Relaxed structures: PtAu5

Hydrostatic pressure was applied to PtAu5. The atoms and the lattice relaxed at each pressure.

PtAu5 (C2/m), relaxed in BEEF-vdW (VASP):
{"group": "C2/m", "cell": {"a": 9.75, "b": 3.005, "c": 8.174, "beta": 114.81}, "sites": [["Au", "2c", 0, 0, 0.5], ["Au", "4i", 0.1636, 0.5, 0.8366], ["Au", "4i", 0.1675, 0.5, 0.3286], ["Pt", "2a", 0, 0, 0]]}

PtAu5 (C2/m), relaxed in HSE06 (our DFT code):
{"group": "C2/m", "cell": {"a": 9.566, "b": 2.941, "c": 8.039, "beta": 114.79}, "sites": [["Au", "2c", 0, 0, 0.5], ["Au", "4i", 0.164, 0.5, 0.8365], ["Au", "4i", 0.1673, 0.5, 0.3288], ["Pt", "2a", 0, 0, 0]]}

PtAu5 (C2/m), relaxed in HSE12 (our DFT code):
{"group": "C2/m", "cell": {"a": 9.566, "b": 2.945, "c": 8.024, "beta": 114.76}, "sites": [["Au", "2c", 0, 0, 0.5], ["Au", "4i", 0.1641, 0.5, 0.8365], ["Au", "4i", 0.1672, 0.5, 0.3288], ["Pt", "2a", 0, 0, 0]]}

PtAu5 (C2/m), relaxed in WC (SIESTA):
{"group": "C2/m", "cell": {"a": 9.586, "b": 2.927, "c": 7.995, "beta": 114.65}, "sites": [["Au", "2c", 0, 0, 0.5], ["Au", "4i", 0.1634, 0.5, 0.8362], ["Au", "4i", 0.1677, 0.5, 0.3291], ["Pt", "2a", 0, 0, 0]]}

PtAu5 (C2/m), at 4 GPa, relaxed in r2SCAN (our DFT code):
{"group": "C2/m", "cell": {"a": 9.499, "b": 2.919, "c": 7.985, "beta": 114.92}, "sites": [["Au", "2c", 0, 0, 0.5], ["Au", "4i", 0.1639, 0.5, 0.836], ["Au", "4i", 0.1677, 0.5, 0.3295], ["Pt", "2a", 0, 0, 0]]}

PtAu5 (C2/m), at 4 GPa, relaxed in PBEsol (our DFT code):
{"group": "C2/m", "cell": {"a": 9.434, "b": 2.868, "c": 7.984, "beta": 115.06}, "sites": [["Au", "2c", 0, 0, 0.5], ["Au", "4i", 0.1643, 0.5, 0.8358], ["Au", "4i", 0.1674, 0.5, 0.3299], ["Pt", "2a", 0, 0, 0]]}

PtAu5 (C2/m), at 4 GPa, relaxed in HSE06 (our DFT code):
{"group": "C2/m", "cell": {"a": 9.494, "b": 2.912, "c": 7.998, "beta": 114.83}, "sites": [["Au", "2c", 0, 0, 0.5], ["Au", "4i", 0.1643, 0.5, 0.8362], ["Au", "4i", 0.1672, 0.5, 0.3293], ["Pt", "2a", 0, 0, 0]]}

PtAu5 (C2/m), at 4 GPa, relaxed in HSE12 (our DFT code):
{"group": "C2/m", "cell": {"a": 9.494, "b": 2.916, "c": 7.98, "beta": 114.76}, "sites": [["Au", "2c", 0, 0, 0.5], ["Au", "4i", 0.1644, 0.5, 0.8362], ["Au", "4i", 0.1672, 0.5, 0.3293], ["Pt", "2a", 0, 0, 0]]}

PtAu5 (C2/m), at 8 GPa, relaxed in r2SCAN (our DFT code):
{"group": "C2/m", "cell": {"a": 9.45, "b": 2.881, "c": 7.978, "beta": 115.01}, "sites": [["Au", "2c", 0, 0, 0.5], ["Au", "4i", 0.164, 0.5, 0.8358], ["Au", "4i", 0.1676, 0.5, 0.3298], ["Pt", "2a", 0, 0, 0]]}

PtAu5 (C2/m), at 8 GPa, relaxed in PBEsol (our DFT code):
{"group": "C2/m", "cell": {"a": 9.378, "b": 2.849, "c": 7.944, "beta": 115.08}, "sites": [["Au", "2c", 0, 0, 0.5], ["Au", "4i", 0.1644, 0.5, 0.8356], ["Au", "4i", 0.1674, 0.5, 0.3301], ["Pt", "2a", 0, 0, 0]]}

PtAu5 (C2/m), at 8 GPa, relaxed in HSE06 (our DFT code):
{"group": "C2/m", "cell": {"a": 9.432, "b": 2.888, "c": 7.957, "beta": 114.87}, "sites": [["Au", "2c", 0, 0, 0.5], ["Au", "4i", 0.1645, 0.5, 0.836], ["Au", "4i", 0.1672, 0.5, 0.3297], ["Pt", "2a", 0, 0, 0]]}

PtAu5 (C2/m), at 8 GPa, relaxed in HSE12 (our DFT code):
{"group": "C2/m", "cell": {"a": 9.433, "b": 2.891, "c": 7.942, "beta": 114.84}, "sites": [["Au", "2c", 0, 0, 0.5], ["Au", "4i", 0.1646, 0.5, 0.836], ["Au", "4i", 0.1671, 0.5, 0.3297], ["Pt", "2a", 0, 0, 0]]}

PtAu5 (C2/m), at 12 GPa, relaxed in r2SCAN (our DFT code):
{"group": "C2/m", "cell": {"a": 9.398, "b": 2.859, "c": 7.942, "beta": 115.04}, "sites": [["Au", "2c", 0, 0, 0.5], ["Au", "4i", 0.1643, 0.5, 0.8356], ["Au", "4i", 0.1676, 0.5, 0.3301], ["Pt", "2a", 0, 0, 0]]}

PtAu5 (C2/m), at 12 GPa, relaxed in PBEsol (our DFT code):
{"group": "C2/m", "cell": {"a": 9.329, "b": 2.832, "c": 7.905, "beta": 115.09}, "sites": [["Au", "2c", 0, 0, 0.5], ["Au", "4i", 0.1646, 0.5, 0.8355], ["Au", "4i", 0.1673, 0.5, 0.3303], ["Pt", "2a", 0, 0, 0]]}

PtAu5 (C2/m), at 12 GPa, relaxed in BEEF-vdW (VASP):
{"group": "C2/m", "cell": {"a": 9.533, "b": 2.897, "c": 8.062, "beta": 115.03}, "sites": [["Au", "2c", 0, 0, 0.5], ["Au", "4i", 0.1643, 0.5, 0.8358], ["Au", "4i", 0.1674, 0.5, 0.3298], ["Pt", "2a", 0, 0, 0]]}

PtAu5 (C2/m), at 12 GPa, relaxed in HSE06 (our DFT code):
{"group": "C2/m", "cell": {"a": 9.377, "b": 2.867, "c": 7.917, "beta": 114.88}, "sites": [["Au", "2c", 0, 0, 0.5], ["Au", "4i", 0.1647, 0.5, 0.8358], ["Au", "4i", 0.1672, 0.5, 0.33], ["Pt", "2a", 0, 0, 0]]}

PtAu5 (C2/m), at 12 GPa, relaxed in HSE12 (our DFT code):
{"group": "C2/m", "cell": {"a": 9.377, "b": 2.869, "c": 7.908, "beta": 114.86}, "sites": [["Au", "2c", 0, 0, 0.5], ["Au", "4i", 0.1648, 0.5, 0.8358], ["Au", "4i", 0.1671, 0.5, 0.33], ["Pt", "2a", 0, 0, 0]]}

PtAu5 (C2/m), at 12 GPa, relaxed in WC (SIESTA):
{"group": "C2/m", "cell": {"a": 9.416, "b": 2.863, "c": 7.877, "beta": 114.74}, "sites": [["Au", "2c", 0, 0, 0.5], ["Au", "4i", 0.1639, 0.5, 0.8359], ["Au", "4i", 0.1674, 0.5, 0.3296], ["Pt", "2a", 0, 0, 0]]}
